Crystal record: K2CuFeBr6 (P4/mmm)

K2CuFeBr6 was modelled from K2CuFeF6 (P4/mmm; itself made from TlNiF3 by substitution) by replacing F by Br.

How was it computed?
PBE: plane-wave DFT (Quantum ESPRESSO), gave the structure
MS2: meta-GGA DFT (VASP), at the PBE geometry
PBEsol: plane-wave DFT (VASP), at the PBE geometry

Computing times, on virtual CPUs of a shared server
Method | k-points | One run
PBE (Quantum ESPRESSO) | 7×7×3 | 4.9 min on 8 CPUs
PBEsol (VASP) | 7×7×3 | not given
MS2 (VASP) | 7×7×3 | not given
One run is the wall time to compute the 10-atom cell from scratch, at fixed geometry with those k-points, plus any analysis of its bands, orbitals and charges, which differs between methods.

A machine-learned potential finds that this structure, once disturbed, distorts and gains at least 73 meV per atom. The density of states is a broadened average over interpolated bands, and can be 20% or more from the value at the Fermi level itself. PBE often misses the gap of magnetic compounds like this one. The formation energy's elemental references include the Br2 molecule. The spins were started parallel, and another order may lie lower.

Where are the atoms?
data_K2CuFeBr6
_symmetry_space_group_name_H-M 'P4/mmm'
_symmetry_Int_Tables_number 123
_cell_length_a 5.192
_cell_length_b 5.192
_cell_length_c 10.661
_cell_angle_alpha 90
_cell_angle_beta 90
_cell_angle_gamma 90
loop_
_atom_site_label
_atom_site_fract_x
_atom_site_fract_y
_atom_site_fract_z
Br1 0 0 0.2624
Br2 0 0.5 0
Br3 0 0.5 0.5
K1 0.5 0.5 0.2324
Fe1 0 0 0.5
Cu1 0 0 0

What does the calculation predict?
Property | PBE | MS2 | PBEsol
Formation energy (eV/atom) | −0.989 | n/a | n/a
Spin moment per atom (μB) | 0.43 | 0.32 | 0.43
Volume per atom (Å³) | 28.74 | n/a | n/a
Density of states at E_F (states/eV per atom) | 0.48 | 0.24 | 0.59

It has no band gap in PBE, and the states at the Fermi level are mainly Fe d and Br p.